Relaxed structures: MgMnSi

In MgMnSi, a fraction x of the Si atoms was replaced by Ge. Every composition used one cell of 12 atoms with 4 of these sites, and the atoms and the lattice relaxed.

MgMnSi (P4/nmm), spin-polarized, relaxed in r2SCAN (our DFT code):
{"group": "P4/nmm", "origin": 2, "cell": {"a": 3.834, "c": 6.412}, "sites": [["Mg", "2c", 0.25, 0.25, 0.663], ["Mn", "2a", 0.25, 0.75, 0], ["Si", "2c", 0.25, 0.25, 0.2301]]}

MgMnSi (P4/nmm), spin-polarized, relaxed in rev-vdW-DF2 (VASP):
{"group": "P4/nmm", "origin": 2, "cell": {"a": 3.805, "c": 6.325}, "sites": [["Mg", "2c", 0.25, 0.25, 0.664], ["Mn", "2a", 0.25, 0.75, 0], ["Si", "2c", 0.25, 0.25, 0.2265]]}

MgMnSi (P4/nmm), spin-polarized, relaxed in r2SCAN+rVV10 (our DFT code):
{"group": "P4/nmm", "origin": 2, "cell": {"a": 3.823, "c": 6.401}, "sites": [["Mg", "2c", 0.25, 0.25, 0.6631], ["Mn", "2a", 0.25, 0.75, 0], ["Si", "2c", 0.25, 0.25, 0.2304]]}

Mg4Mn4Si3Ge (I4mm), spin-polarized, not the ground state, relaxed in PBEsol (our DFT code):
{"group": "I4mm", "cell": {"a": 5.366, "c": 12.709}, "sites": [["Ge", "2a", 0, 0, 0.1311], ["Mg", "2a", 0, 0, 0.4196], ["Mg", "2a", 0, 0, 0.9152], ["Mg", "4b", 0, 0.5, 0.082], ["Mn", "8c", 0.2498, 0.2498, 0.2513], ["Si", "2a", 0, 0, 0.6404], ["Si", "4b", 0, 0.5, 0.3623]]}

Mg2Mn2SiGe (Imma), spin-polarized, not the ground state, relaxed in PBEsol (our DFT code):
{"group": "Imma", "cell": {"a": 5.38, "b": 5.382, "c": 12.781}, "sites": [["Ge", "4e", 0, 0.25, 0.3698], ["Mg", "4e", 0, 0.25, 0.0806], ["Mg", "4e", 0, 0.25, 0.5852], ["Mn", "8g", 0.25, 0.0008, 0.25], ["Si", "4e", 0, 0.25, 0.86]]}

Mg2Mn2SiGe (Imma), spin-polarized, not the ground state, relaxed in rev-vdW-DF2 (VASP):
{"group": "Imma", "cell": {"a": 5.416, "b": 5.418, "c": 12.814}, "sites": [["Ge", "4e", 0, 0.25, 0.3715], ["Mg", "4e", 0, 0.25, 0.0808], ["Mg", "4e", 0, 0.25, 0.5861], ["Mn", "8g", 0.25, 0.0004, 0.25], ["Si", "4e", 0, 0.25, 0.8616]]}

Mg2Mn2SiGe (Imma), spin-polarized, not the ground state, relaxed in r2SCAN+rVV10 (our DFT code):
{"group": "Imma", "cell": {"a": 5.603, "b": 5.604, "c": 12.867}, "sites": [["Ge", "4e", 0, 0.25, 0.3728], ["Mg", "4e", 0, 0.25, 0.0804], ["Mg", "4e", 0, 0.25, 0.5836], ["Mn", "8g", 0.25, 0.0022, 0.75], ["Si", "4e", 0, 0.25, 0.8662]]}

Mg2Mn2SiGe (Imma), spin-polarized, not the ground state, relaxed in HSE06 (our DFT code):
{"group": "Imma", "cell": {"a": 5.758, "b": 5.768, "c": 13.275}, "sites": [["Ge", "4e", 0, 0.25, 0.376], ["Mg", "4e", 0, 0.25, 0.0771], ["Mg", "4e", 0, 0.25, 0.5796], ["Mn", "8g", 0.25, 0.0039, 0.75], ["Si", "4e", 0, 0.25, 0.873]]}

Mg4Mn4SiGe3 (I4mm), spin-polarized, relaxed in PBEsol (our DFT code):
{"group": "I4mm", "cell": {"a": 5.396, "c": 12.856}, "sites": [["Ge", "2a", 0, 0, 0.3707], ["Ge", "4b", 0, 0.5, 0.1324], ["Mg", "2a", 0, 0, 0.0806], ["Mg", "2a", 0, 0, 0.5855], ["Mg", "4b", 0, 0.5, 0.4163], ["Mn", "8c", 0.2496, 0.2496, 0.2513], ["Si", "2a", 0, 0, 0.8605]]}

MgMnGe (P4/nmm), spin-polarized, relaxed in r2SCAN (our DFT code):
{"group": "P4/nmm", "origin": 2, "cell": {"a": 4.02, "c": 6.526}, "sites": [["Ge", "2c", 0.25, 0.25, 0.245], ["Mg", "2c", 0.25, 0.25, 0.6644], ["Mn", "2a", 0.25, 0.75, 0]]}

MgMnGe (P4/nmm), spin-polarized, relaxed in rev-vdW-DF2 (VASP):
{"group": "P4/nmm", "origin": 2, "cell": {"a": 3.86, "c": 6.485}, "sites": [["Ge", "2c", 0.25, 0.25, 0.7601], ["Mg", "2c", 0.25, 0.25, 0.3305], ["Mn", "2a", 0.25, 0.75, 0]]}

MgMnGe (P4/nmm), spin-polarized, relaxed in r2SCAN+rVV10 (our DFT code):
{"group": "P4/nmm", "origin": 2, "cell": {"a": 4.002, "c": 6.508}, "sites": [["Ge", "2c", 0.25, 0.25, 0.2452], ["Mg", "2c", 0.25, 0.25, 0.6643], ["Mn", "2a", 0.25, 0.75, 0]]}

MgMnGe (P4/nmm), spin-polarized, relaxed in HSE06 (our DFT code):
{"group": "P4/nmm", "origin": 2, "cell": {"a": 4.109, "c": 6.694}, "sites": [["Ge", "2c", 0.25, 0.25, 0.2524], ["Mg", "2c", 0.25, 0.25, 0.6573], ["Mn", "2a", 0.25, 0.75, 0]]}
